Relaxed structures: CoV2O6

In CoV2O6, every Co atom was replaced by Mn, Fe or Ni. Each began in the structure of CoV2O6, and the atoms and the lattice relaxed within its symmetry.

MnV2O6 (C2/m), spin-polarized, relaxed in PBEsol (Quantum ESPRESSO):
{"group": "C2/m", "cell": {"a": 9.8, "b": 3.424, "c": 6.953, "beta": 97.02}, "sites": [["Mn", "2a", 0, 0, 0], ["O", "4i", 0.1108, 0.5, 0.1216], ["O", "4i", 0.1122, 0, 0.7832], ["O", "4i", 0.2092, 0, 0.3947], ["V", "4i", 0.241, 0.5, 0.3098]]}

MnV2O6 (C2/m), held on the lattice of CoV2O6, spin-polarized, relaxed in PBEsol (Quantum ESPRESSO):
{"group": "C2/m", "cell": {"a": 9.83, "b": 3.257, "c": 6.968, "beta": 90.05}, "sites": [["Mn", "2b", 0, 0.5, 0], ["O", "4i", 0.0784, 0, 0.8506], ["O", "4i", 0.153, 0.5, 0.1775], ["O", "4i", 0.1766, 0.5, 0.5793], ["V", "4i", 0.2097, 0, 0.688]]}
